Crystal record: KAlTi2O6 (P4/mmm)

This crystal was built from KScTi2O6 (P4/mmm; itself made from BaTiO3 by substitution) by replacing Sc by Al.

Method
Structure relaxed by PBE in a DFT program. Also run on that structure: the hybrid HSE06. Relaxed separately: the machine-learned potential PET-OMat-S and r2SCAN.

Computing times, on virtual CPUs of a shared Intel Xeon (Granite Rapids) server
Method | k-points | One run
PBE | 8×8×4 | 31 s on 1 CPU
r2SCAN | 8×8×4 | 28 s on 1 CPU
HSE06 | 4×4×2 | 1.9 min on 1 CPU
PET-OMat-S | n/a | under 1 s on 1 CPU
One run is the wall time to compute the 10-atom cell from scratch, at fixed geometry with those k-points, plus any analysis of its bands, orbitals and charges, which differs between methods.

A machine-learned potential finds that this structure, once disturbed, distorts and gains at least 432 meV per atom.

Structure
data_KAlTi2O6
_symmetry_space_group_name_H-M 'P4/mmm'
_symmetry_Int_Tables_number 123
_cell_length_a 3.905
_cell_length_b 3.905
_cell_length_c 7.531
_cell_angle_alpha 90
_cell_angle_beta 90
_cell_angle_gamma 90
loop_
_atom_site_label
_atom_site_fract_x
_atom_site_fract_y
_atom_site_fract_z
O1 0 0 0
O2 0 0.5 0.2987
O3 0 0 0.5
K1 0.5 0.5 0
Al1 0.5 0.5 0.5
Ti1 0 0 0.2596

Ti has 6 O at 1.81 to 1.97 Å.

Properties
Property | PBE | HSE06 | PET-OMat-S | r2SCAN
Band gap (eV) | 1.04 | 2.28 | n/a | 1.75
Formation energy (eV/atom) | −2.271 | n/a | n/a | −2.512
Volume per atom (Å³) | 11.49 | n/a | 11.55 | 11.17
Harmonic-mean electron mass (m_e) | 0.409 | n/a | n/a | 0.461
Highest TO phonon at Γ (cm⁻¹) | 902 | n/a | 899 | n/a

In PBE the gap is indirect; the valence edge is mainly O p; the conduction edge is mainly Al s and O p.

Stability
At 0 K, PBE finds it unstable, with imaginary vibration at the zone centre (down to 335i cm⁻¹).